Relaxed structures: FePd3

In FePd3, one Pd atom in 24 was replaced by Si, Ru or Ta. All runs used one cell of 32 atoms, in which the atoms and the lattice relaxed.

Si substituting for Pd in FePd3 (Pm-3m), 1 in 24, spin-polarized, relaxed in PBEsol:
{"group": "P4/mmm", "cell": {"a": 7.716, "c": 7.488}, "sites": [["Fe", "4j", 0.2582, 0.2582, 0], ["Fe", "4k", 0.2487, 0.2487, 0.5], ["Pd", "1b", 0, 0, 0.5], ["Pd", "1c", 0.5, 0.5, 0], ["Pd", "1d", 0.5, 0.5, 0.5], ["Pd", "2e", 0, 0.5, 0.5], ["Pd", "2f", 0, 0.5, 0], ["Pd", "8s", 0, 0.2451, 0.2373], ["Pd", "8t", 0.2487, 0.5, 0.252], ["Si", "1a", 0, 0, 0]]}

Ru substituting for Pd in FePd3 (Pm-3m), 1 in 24, spin-polarized, relaxed in PBEsol:
{"group": "P4/mmm", "cell": {"a": 7.641, "c": 7.652}, "sites": [["Fe", "4j", 0.2476, 0.2476, 0], ["Fe", "4k", 0.2501, 0.2501, 0.5], ["Pd", "1b", 0, 0, 0.5], ["Pd", "1c", 0.5, 0.5, 0], ["Pd", "1d", 0.5, 0.5, 0.5], ["Pd", "2e", 0, 0.5, 0.5], ["Pd", "2f", 0, 0.5, 0], ["Pd", "8s", 0, 0.2491, 0.2475], ["Pd", "8t", 0.2499, 0.5, 0.2504], ["Ru", "1a", 0, 0, 0]]}

Ta substituting for Pd in FePd3 (Pm-3m), 1 in 24, spin-polarized, relaxed in PBEsol:
{"group": "P4/mmm", "cell": {"a": 7.675, "c": 7.636}, "sites": [["Fe", "4j", 0.2546, 0.2546, 0], ["Fe", "4k", 0.2499, 0.2499, 0.5], ["Pd", "1b", 0, 0, 0.5], ["Pd", "1c", 0.5, 0.5, 0], ["Pd", "1d", 0.5, 0.5, 0.5], ["Pd", "2e", 0, 0.5, 0.5], ["Pd", "2f", 0, 0.5, 0], ["Pd", "8s", 0, 0.2498, 0.2448], ["Pd", "8t", 0.2497, 0.5, 0.2515], ["Ta", "1a", 0, 0, 0]]}
